Relaxed structures: Pb2HfTiO6

In Pb2HfTiO6, every Ti atom was replaced by Zr or Sn. Each began in the structure of Pb2HfTiO6, and the atoms and the lattice relaxed within its symmetry.

Pb2HfTiO6 (Imm2), relaxed in r2SCAN:
{"group": "Imm2", "cell": {"a": 5.401, "b": 5.432, "c": 9.657}, "sites": [["Hf", "2a", 0, 0, 0.1046], ["O", "4c", 0.241, 0.5, 0.757], ["O", "8e", 0.2264, 0.2535, 0.9976], ["Pb", "2a", 0, 0, 0.6246], ["Pb", "2b", 0, 0.5, 0.3713], ["Ti", "2b", 0, 0.5, 0.8951]]}

Pb2HfZrO6 (Imm2), relaxed in r2SCAN:
{"group": "Imm2", "cell": {"a": 5.508, "b": 5.542, "c": 10.029}, "sites": [["Hf", "2a", 0, 0, 0.1033], ["O", "4c", 0.2482, 0, 0.2498], ["O", "8e", 0.2305, 0.2488, 0.0007], ["Pb", "2a", 0, 0, 0.6207], ["Pb", "2b", 0, 0.5, 0.3795], ["Zr", "2b", 0, 0.5, 0.8939]]}

Pb2HfZrO6 (Imm2), relaxed in PBEsol:
{"group": "Imm2", "cell": {"a": 5.495, "b": 5.519, "c": 9.987}, "sites": [["Hf", "2a", 0, 0, 0.1031], ["O", "4c", 0.2484, 0, 0.25], ["O", "8e", 0.2302, 0.249, 0.0006], ["Pb", "2a", 0, 0, 0.6215], ["Pb", "2b", 0, 0.5, 0.3786], ["Zr", "2b", 0, 0.5, 0.8943]]}

Pb2HfSnO6 (Imm2), unstable to distortion according to a learned potential, relaxed in PBEsol:
{"group": "Imm2", "cell": {"a": 5.462, "b": 5.479, "c": 9.999}, "sites": [["Hf", "2a", 0, 0, 0.7041], ["O", "4d", 0, 0.252, 0.5621], ["O", "8e", 0.248, 0.2704, 0.3096], ["Pb", "2a", 0, 0, 0.1853], ["Pb", "2b", 0, 0.5, 0.9341], ["Sn", "2b", 0, 0.5, 0.4145]]}

Pb2HfSnO6 (Imm2), held on the lattice of Pb2HfTiO6, relaxed in r2SCAN:
{"group": "Imm2", "cell": {"a": 5.401, "b": 5.432, "c": 9.657}, "sites": [["Hf", "2a", 0, 0, 0.1043], ["O", "4c", 0.2474, 0.5, 0.7486], ["O", "8e", 0.2339, 0.253, 0], ["Pb", "2a", 0, 0, 0.6305], ["Pb", "2b", 0, 0.5, 0.3699], ["Sn", "2b", 0, 0.5, 0.8979]]}

Pb2HfSnO6 (Imm2), held on the lattice of Pb2HfTiO6, relaxed in PBEsol:
{"group": "Imm2", "cell": {"a": 5.389, "b": 5.409, "c": 9.619}, "sites": [["Hf", "2a", 0, 0, 0.1038], ["O", "4c", 0.2473, 0.5, 0.7481], ["O", "8e", 0.235, 0.2526, 0.0003], ["Pb", "2a", 0, 0, 0.6322], ["Pb", "2b", 0, 0.5, 0.3683], ["Sn", "2b", 0, 0.5, 0.8982]]}
